Relaxed structures: BaSi

Films of BaSi with (001) faces were cut to different thicknesses. Each has the bulk's composition, and bare surfaces. The in-plane lattice was held at the bulk's, and all atoms relaxed.

The (001) surface of BaSi (Cmcm), 6.2 Å film, relaxed in PBE (GPAW):
6
Lattice="5.0529 0 0 -2.5264 6.0737 0 0 0 17.152" pbc="T T F"
Ba 0 1.611 6.232
Si 0 5.473 6.605
Si 2.526 0.728 8.576
Ba 2.526 4.316 8.576
Si 0 5.473 10.547
Ba 0 1.611 10.92

The (001) surface of BaSi (Cmcm), 8.3 Å film, relaxed in PBE (GPAW):
8
Lattice="5.0529 0 0 -2.5264 6.0737 0 0 0 19.228" pbc="T T F"
Ba 0 1.434 6.2
Si 0 5.23 6.611
Si 2.526 0.579 8.53
Ba 2.526 4.234 8.563
Ba 0 1.84 10.665
Si 0 5.494 10.698
Si 2.526 0.844 12.617
Ba 2.526 4.64 13.028

The (001) surface of BaSi (Cmcm), 10.4 Å film, relaxed in PBE (GPAW):
10
Lattice="5.0529 0 0 -2.5264 6.0737 0 0 0 21.304" pbc="T T F"
Ba 0 1.593 6.161
Si 0 5.417 6.575
Si 2.526 0.706 8.542
Ba 2.526 4.348 8.491
Ba 0 1.757 10.652
Si 0 5.476 10.652
Si 2.526 0.706 12.762
Ba 2.526 4.348 12.813
Si 0 5.417 14.729
Ba 0 1.593 15.143

The (001) surface of BaSi (Cmcm), 12.5 Å film, relaxed in PBE (GPAW):
12
Lattice="5.0529 0 0 -2.5264 6.0737 0 0 0 23.38" pbc="T T F"
Ba 0 1.446 6.16
Si 0 5.271 6.592
Si 2.526 0.578 8.542
Ba 2.526 4.229 8.48
Ba 0 1.68 10.61
Si 0 5.368 10.654
Si 2.526 0.706 12.726
Ba 2.526 4.394 12.77
Si 0 5.495 14.838
Ba 0 1.845 14.9
Si 2.526 0.802 16.788
Ba 2.526 4.628 17.22
